Relaxed structures: InGaSe2

The amount of Sb in InGaSe2 was varied, by putting it in place of one Se atom (next to 3 In) in cells of 28, 16 and 8 atoms. In each cell the atoms and the lattice relaxed.

Sb substituting for Se (next to 3 In) in InGaSe2 (R3m), 7.14% Sb, relaxed in PBE+D3(BJ) (GPAW):
{"group": "R3", "cell": {"a": 10.422, "c": 23.956}, "sites": [["Ga", "3a", 0, 0, 0.1156], ["Ga", "9b", 0.0504, 0.2406, 0.779], ["Ga", "9b", 0.1416, 0.7137, 0.1135], ["In", "3a", 0, 0, 0.0068], ["In", "9b", 0.0497, 0.2381, 0.6687], ["In", "9b", 0.1389, 0.7094, 0.0044], ["Sb", "3a", 0, 0, 0.6031], ["Se", "3a", 0, 0, 0.8243], ["Se", "9b", 0.0415, 0.2334, 0.283], ["Se", "9b", 0.0468, 0.2377, 0.4926], ["Se", "9b", 0.1414, 0.7133, 0.8277], ["Se", "9b", 0.1443, 0.709, 0.6158]]}

Sb substituting for Se (next to 3 In) in InGaSe2 (R3m), 12.5% Sb, spin-polarized, relaxed in PBE+D3(BJ) (GPAW):
{"group": "R3m", "cell": {"a": 7.829, "c": 24.374}, "sites": [["Ga", "3a", 0, 0, 0.8888], ["Ga", "9b", 0.0014, 0.5007, 0.8867], ["In", "3a", 0, 0, 0.9966], ["In", "9b", 0.0127, 0.5063, 0.994], ["Sb", "3a", 0, 0, 0.3999], ["Se", "3a", 0, 0, 0.1727], ["Se", "9b", 0.0048, 0.5024, 0.3818], ["Se", "9b", 0.168, 0.336, 0.508]]}
